Relaxed structures: SrFeO3

In SrFeO3, every Fe atom was replaced by Zr or Nb. Each began in the structure of SrFeO3, and the atoms and the lattice relaxed within its symmetry.

SrNbO3 (Pm-3m), held on the lattice of SrFeO3, relaxed in PBEsol (VASP):
{"group": "Pm-3m", "cell": {"a": 3.796}, "sites": [["Nb", "1b", 0.5, 0.5, 0.5], ["O", "3c", 0, 0.5, 0.5], ["Sr", "1a", 0, 0, 0]]}
